Relaxed structures: In3NAs2

In In3NAs2, one N atom in 4 was replaced by C, O or S. All runs used one cell of 24 atoms, in which the atoms and the lattice relaxed.

C substituting for N in In3NAs2 (P3m1), 1 in 4, relaxed in r2SCAN (VASP):
{"group": "P3m1", "cell": {"a": 8.039, "c": 10.223}, "sites": [["As", "1b", "1/3", "2/3", 0.3112], ["As", "1c", "2/3", "1/3", 0.6837], ["As", "3d", 0.1669, 0.3338, 0.673], ["As", "3d", 0.3393, 0.1697, 0.3138], ["C", "1a", 0, 0, 0.9994], ["In", "1a", 0, 0, 0.7861], ["In", "1b", "1/3", "2/3", 0.0523], ["In", "1c", "2/3", "1/3", 0.4296], ["In", "3d", 0.0037, 0.5018, 0.7893], ["In", "3d", 0.1662, 0.3323, 0.4179], ["In", "3d", 0.3266, 0.1633, 0.0517], ["N", "3d", 0.0018, 0.5009, 0.0001]]}

C substituting for N in In3NAs2 (P3m1), 1 in 4, relaxed in PBEsol (VASP):
{"group": "P3m1", "cell": {"a": 7.99, "c": 10.216}, "sites": [["As", "1b", "1/3", "2/3", 0.3106], ["As", "1c", "2/3", "1/3", 0.6843], ["As", "3d", 0.1666, 0.3333, 0.6726], ["As", "3d", 0.3403, 0.1702, 0.3125], ["C", "1a", 0, 0, 0], ["In", "1a", 0, 0, 0.7872], ["In", "1b", "1/3", "2/3", 0.0519], ["In", "1c", "2/3", "1/3", 0.4312], ["In", "3d", 0.0044, 0.5022, 0.7902], ["In", "3d", 0.1659, 0.3317, 0.4182], ["In", "3d", 0.327, 0.1635, 0.0507], ["N", "3d", 0.0014, 0.5007, 0.0008]]}

O substituting for N in In3NAs2 (P3m1), 1 in 4, relaxed in r2SCAN (VASP):
24
Lattice="8.3689 -0.1135 -0.0419 -4.2827 7.1909 0.0419 -0.051 0.0295 9.9296" pbc="T T T"
N 4.072 0.071 -0.008
N 2.116 3.493 0.027
N 6.058 3.51 -0.008
In 2.143 1.144 0.512
In 4.165 4.644 0.512
In 0.001 4.714 0.513
In 5.56 1.505 0.681
As 6.191 1.141 3.188
As 1.97 1.188 3.15
As -0.103 4.774 3.177
As 4.039 4.772 3.15
In 4.073 2.363 4.116
In -2.186 5.977 4.127
In -0.069 2.409 4.211
In 1.962 5.928 4.211
As 4.05 2.376 6.719
As -2.124 5.942 6.737
As -0.102 2.368 6.862
As 1.981 5.976 6.862
In 4.154 0.005 7.755
In 6.155 3.473 7.755
In 1.996 3.562 7.799
In -4.173 7.124 7.764
O -3.755 6.883 9.839

O substituting for N in In3NAs2 (P3m1), 1 in 4, relaxed in PBEsol (VASP):
24
Lattice="8.3361 -0.1239 -0.0383 -4.2754 7.1573 0.0383 -0.0467 0.027 9.909" pbc="T T T"
N 4.056 0.047 0.001
N 2.095 3.476 0.036
N 6.045 3.492 0.001
In 2.138 1.143 0.505
In 4.137 4.606 0.505
In -0.025 4.7 0.488
In 5.536 1.49 0.686
As 1.961 1.177 3.14
As 4.019 4.741 3.14
As 6.172 1.122 3.189
As -0.103 4.745 3.151
In 4.06 2.341 4.105
In -2.173 5.94 4.112
In -0.064 2.399 4.208
In 1.949 5.884 4.208
As 4.021 2.364 6.705
As -2.112 5.905 6.714
As -0.108 2.352 6.845
As 1.967 5.946 6.845
In 4.144 0.004 7.747
In 6.127 3.438 7.747
In -4.152 7.083 7.748
In 1.977 3.544 7.792
O -3.752 6.852 9.823

S substituting for N in In3NAs2 (P3m1), 1 in 4, relaxed in r2SCAN (VASP):
{"group": "P3m1", "cell": {"a": 8.313, "c": 10.043}, "sites": [["As", "1b", "1/3", "2/3", 0.3106], ["As", "1c", "2/3", "1/3", 0.6818], ["As", "3d", 0.1712, 0.3424, 0.6779], ["As", "3d", 0.3353, 0.1676, 0.3225], ["In", "1a", 0, 0, 0.7511], ["In", "1b", "1/3", "2/3", 0.0456], ["In", "1c", "2/3", "1/3", 0.4236], ["In", "3d", 0.1693, 0.3385, 0.4145], ["In", "3d", 0.3825, 0.1912, 0.0618], ["In", "3d", 0.5017, 0.0033, 0.784], ["N", "3d", 0.5092, 0.0185, 0.0001], ["S", "1a", 0, 0, 0.0047]]}

S substituting for N in In3NAs2 (P3m1), 1 in 4, relaxed in PBEsol (VASP):
{"group": "P3m1", "cell": {"a": 8.275, "c": 10.017}, "sites": [["As", "1b", "1/3", "2/3", 0.3095], ["As", "1c", "2/3", "1/3", 0.6816], ["As", "3d", 0.1715, 0.3429, 0.6778], ["As", "3d", 0.3349, 0.1674, 0.3221], ["In", "1a", 0, 0, 0.752], ["In", "1b", "1/3", "2/3", 0.0445], ["In", "1c", "2/3", "1/3", 0.4232], ["In", "3d", 0.1695, 0.339, 0.4149], ["In", "3d", 0.382, 0.191, 0.0612], ["In", "3d", 0.5017, 0.0034, 0.7846], ["N", "3d", 0.508, 0.016, 0.0007], ["S", "1a", 0, 0, 0.0055]]}
